Relaxed structures: PtGeS2Se

In PtGeS2Se, a fraction x of the Pt atoms was replaced by Pd. Every composition used one cell of 10 atoms with 2 of these sites, and the atoms and the lattice relaxed.

PtGeS2Se (C2/m), relaxed in optB88-vdW (CP2K):
{"group": "C2/m", "cell": {"a": 14.603, "b": 3.578, "c": 9.43, "beta": 109.61}, "sites": [["Ge", "4i", 0.0805, 0.5, 0.8123], ["Pt", "4i", 0.1236, 0, 0.4902], ["S", "4i", 0.1291, 0, 0.9705], ["S", "4i", 0.1746, 0.5, 0.6612], ["Se", "4i", 0.0966, 0.5, 0.2986]]}

PdPtGe2S4Se2 (Cm), relaxed in rVV10 (our DFT code):
{"group": "Cm", "cell": {"a": 14.582, "b": 3.583, "c": 9.381, "beta": 108.65}, "sites": [["Ge", "2a", 0.0826, 0.5, 0.8164], ["Ge", "2a", 0.4154, 0, 0.1841], ["Pd", "2a", 0.3801, 0.5, 0.5141], ["Pt", "2a", 0.1219, 0, 0.4864], ["S", "2a", 0.1311, 0, 0.9745], ["S", "2a", 0.1746, 0.5, 0.6582], ["S", "2a", 0.3239, 0, 0.34], ["S", "2a", 0.3708, 0.5, 0.0248], ["Se", "2a", 0.0925, 0.5, 0.2948], ["Se", "2a", 0.4071, 0, 0.7067]]}

PdPtGe2S4Se2 (Cm), relaxed in optB88-vdW (CP2K):
{"group": "Cm", "cell": {"a": 14.514, "b": 3.569, "c": 9.413, "beta": 108.54}, "sites": [["Ge", "2a", 0.0818, 0.5, 0.8134], ["Ge", "2a", 0.416, 0, 0.1872], ["Pd", "2a", 0.3807, 0.5, 0.5136], ["Pt", "2a", 0.1215, 0, 0.4869], ["S", "2a", 0.1314, 0, 0.9704], ["S", "2a", 0.1745, 0.5, 0.6568], ["S", "2a", 0.3238, 0, 0.3412], ["S", "2a", 0.3709, 0.5, 0.0288], ["Se", "2a", 0.0931, 0.5, 0.2953], ["Se", "2a", 0.4064, 0, 0.7064]]}

PdGeS2Se (C2/m), relaxed in optB88-vdW (CP2K):
{"group": "C2/m", "cell": {"a": 14.439, "b": 3.559, "c": 9.376, "beta": 107.03}, "sites": [["Ge", "4i", 0.0856, 0.5, 0.8127], ["Pd", "4i", 0.1177, 0, 0.482], ["S", "4i", 0.1315, 0, 0.9698], ["S", "4i", 0.1766, 0.5, 0.6526], ["Se", "4i", 0.0894, 0.5, 0.289]]}
